Relaxed structures: HfZrS4

In a sheet of HfZrS4, a fraction x of the Zr atoms was replaced by Pt. Every composition used one cell of 12 atoms with 2 of these sites, and the atoms and the in-plane lattice relaxed.

A sheet of HfZrS4, relaxed in PBEsol (GPAW):
12
Lattice="6.2609 3.6144 0 -6.2609 3.6144 0 0 0 15.9203" pbc="T T F"
S -1.056 1.807 6.51
S -4.161 3.614 6.512
S 2.1 3.614 6.512
S -1.056 5.422 6.51
Zr 0 0 7.96
Hf -3.13 1.807 7.96
Hf 3.13 1.807 7.96
Zr 0 3.614 7.96
S 1.056 1.807 9.41
S -2.1 3.614 9.408
S 4.161 3.614 9.408
S 1.056 5.422 9.41

A sheet of Hf2ZrPtS8, relaxed in PBEsol (GPAW):
12
Lattice="6.1476 3.5353 0 -6.1476 3.5353 0 0 0 15.8919" pbc="T T F"
S -0.988 1.673 6.494
S -4.198 3.535 6.503
S 2.056 3.535 6.478
S -0.988 5.398 6.494
Pt 0 0 7.946
Hf -3.074 1.768 7.946
Hf 3.074 1.768 7.946
Zr 0 3.535 7.946
S 0.988 1.673 9.398
S -2.056 3.535 9.414
S 4.198 3.535 9.389
S 0.988 5.398 9.398

A sheet of HfPtS4, relaxed in PBEsol (GPAW):
12
Lattice="5.8641 3.5715 0 -5.8641 3.5715 0 0 0 15.8647" pbc="T T F"
S -0.809 1.786 6.543
S -3.948 3.572 6.453
S 1.916 3.572 6.453
S -0.809 5.357 6.543
Pt 0 0 7.932
Hf -2.932 1.786 7.932
Hf 2.932 1.786 7.932
Pt 0 3.572 7.932
S 0.809 1.786 9.322
S 0.809 5.357 9.322
S -1.916 3.572 9.411
S 3.948 3.572 9.411
